Relaxed structures: In4BP5

In In4BP5, a fraction x of the In atoms was replaced by Al. Every composition used one cell of 10 atoms with 4 of these sites, and the atoms and the lattice relaxed.

In4BP5 (Cm), unstable to distortion according to a learned potential, relaxed in vdW-DF-C09 (SIESTA):
{"group": "Cm", "cell": {"a": 13.152, "b": 3.957, "c": 9.812, "beta": 118.33}, "sites": [["B", "2a", 0.4025, 0, 0.6083], ["In", "2a", 0.1087, 0.5, 0.4098], ["In", "2a", 0.1889, 0, 0.7881], ["In", "2a", 0.3094, 0.5, 0.2277], ["In", "2a", 0.4951, 0.5, 0.9758], ["P", "2a", 0.0061, 0, 0.2412], ["P", "2a", 0.0643, 0.5, 0.6394], ["P", "2a", 0.2082, 0, 0.0577], ["P", "2a", 0.327, 0.5, 0.4993], ["P", "2a", 0.3899, 0, 0.8029]]}

AlIn3BP5 (Cm), relaxed in PBE (VASP):
{"group": "Cm", "cell": {"a": 13.068, "b": 3.913, "c": 9.7, "beta": 118.73}, "sites": [["Al", "2a", 0.4957, 0.5, 0.9764], ["B", "2a", 0.4067, 0, 0.617], ["In", "2a", 0.105, 0.5, 0.4003], ["In", "2a", 0.1944, 0, 0.7924], ["In", "2a", 0.3063, 0.5, 0.2252], ["P", "2a", 0.0658, 0.5, 0.637], ["P", "2a", 0.1953, 0, 0.0546], ["P", "2a", 0.3283, 0.5, 0.5036], ["P", "2a", 0.403, 0, 0.8207], ["P", "2a", 0.4996, 0.5, 0.2228]]}

AlIn3BP5 (Cm), relaxed in vdW-DF-C09 (SIESTA):
{"group": "Cm", "cell": {"a": 13.019, "b": 3.886, "c": 9.674, "beta": 118.74}, "sites": [["Al", "2a", 0.0047, 0, 0.0238], ["B", "2a", 0.0948, 0.5, 0.3854], ["In", "2a", 0.1932, 0, 0.7737], ["In", "2a", 0.305, 0.5, 0.2069], ["In", "2a", 0.3947, 0, 0.5989], ["P", "2a", 0.0003, 0, 0.7768], ["P", "2a", 0.0977, 0.5, 0.1796], ["P", "2a", 0.1721, 0, 0.4969], ["P", "2a", 0.3042, 0.5, 0.9451], ["P", "2a", 0.4335, 0, 0.3629]]}

Al2In2BP5 (Cm), relaxed in PBE (VASP):
{"group": "Cm", "cell": {"a": 12.822, "b": 3.848, "c": 9.52, "beta": 118.35}, "sites": [["Al", "2a", 0.1924, 0, 0.7839], ["Al", "2a", 0.3107, 0.5, 0.2042], ["B", "2a", 0.0972, 0.5, 0.3971], ["In", "2a", 0.0061, 0, 0.0246], ["In", "2a", 0.3886, 0, 0.5818], ["P", "2a", 0.0021, 0, 0.757], ["P", "2a", 0.1223, 0.5, 0.206], ["P", "2a", 0.1711, 0, 0.5187], ["P", "2a", 0.2848, 0.5, 0.9393], ["P", "2a", 0.4247, 0, 0.3375]]}

Al2In2BP5 (Cm), relaxed in vdW-DF-C09 (SIESTA):
{"group": "Cm", "cell": {"a": 12.792, "b": 3.829, "c": 9.502, "beta": 118.34}, "sites": [["Al", "2a", 0.1928, 0, 0.7832], ["Al", "2a", 0.3101, 0.5, 0.2039], ["B", "2a", 0.0981, 0.5, 0.3988], ["In", "2a", 0.0059, 0, 0.0244], ["In", "2a", 0.3883, 0, 0.5814], ["P", "2a", 0.0019, 0, 0.7571], ["P", "2a", 0.1221, 0.5, 0.2053], ["P", "2a", 0.1713, 0, 0.5184], ["P", "2a", 0.2851, 0.5, 0.9394], ["P", "2a", 0.4244, 0, 0.338]]}

Al3InBP5 (Cm), relaxed in PBE (VASP):
{"group": "Cm", "cell": {"a": 12.68, "b": 3.784, "c": 9.383, "beta": 118.81}, "sites": [["Al", "2a", 0.0065, 0, 0.0244], ["Al", "2a", 0.1963, 0, 0.7856], ["Al", "2a", 0.3051, 0.5, 0.199], ["B", "2a", 0.0938, 0.5, 0.3904], ["In", "2a", 0.3921, 0, 0.5919], ["P", "2a", 0.0091, 0, 0.7763], ["P", "2a", 0.1089, 0.5, 0.187], ["P", "2a", 0.1691, 0, 0.514], ["P", "2a", 0.2982, 0.5, 0.9413], ["P", "2a", 0.4211, 0, 0.34]]}

Al3InBP5 (Cm), relaxed in vdW-DF-C09 (SIESTA):
{"group": "Cm", "cell": {"a": 12.667, "b": 3.772, "c": 9.378, "beta": 118.82}, "sites": [["Al", "2a", 0.0063, 0, 0.0243], ["Al", "2a", 0.1962, 0, 0.7848], ["Al", "2a", 0.3044, 0.5, 0.1989], ["B", "2a", 0.095, 0.5, 0.3922], ["In", "2a", 0.3918, 0, 0.5912], ["P", "2a", 0.0086, 0, 0.7756], ["P", "2a", 0.1092, 0.5, 0.187], ["P", "2a", 0.1696, 0, 0.5142], ["P", "2a", 0.298, 0.5, 0.9413], ["P", "2a", 0.421, 0, 0.3406]]}

Al4BP5 (Cm), relaxed in PBE (VASP):
{"group": "Cm", "cell": {"a": 12.45, "b": 3.735, "c": 9.245, "beta": 118.81}, "sites": [["Al", "2a", 0.0031, 0, 0.0163], ["Al", "2a", 0.193, 0, 0.7823], ["Al", "2a", 0.3075, 0.5, 0.208], ["Al", "2a", 0.3947, 0, 0.5923], ["B", "2a", 0.0987, 0.5, 0.3949], ["P", "2a", 0.1067, 0.5, 0.1836], ["P", "2a", 0.1814, 0, 0.5162], ["P", "2a", 0.2943, 0.5, 0.9442], ["P", "2a", 0.4254, 0, 0.3565], ["P", "2a", 0.4952, 0.5, 0.7556]]}

Al4BP5 (Cm), relaxed in vdW-DF-C09 (SIESTA):
{"group": "Cm", "cell": {"a": 12.45, "b": 3.729, "c": 9.25, "beta": 118.79}, "sites": [["Al", "2a", 0.1056, 0.5, 0.408], ["Al", "2a", 0.1929, 0, 0.7925], ["Al", "2a", 0.3071, 0.5, 0.2183], ["Al", "2a", 0.4967, 0.5, 0.9836], ["B", "2a", 0.4006, 0, 0.6039], ["P", "2a", 0.0048, 0, 0.2442], ["P", "2a", 0.0749, 0.5, 0.6434], ["P", "2a", 0.2057, 0, 0.0559], ["P", "2a", 0.3186, 0.5, 0.4838], ["P", "2a", 0.3931, 0, 0.8164]]}
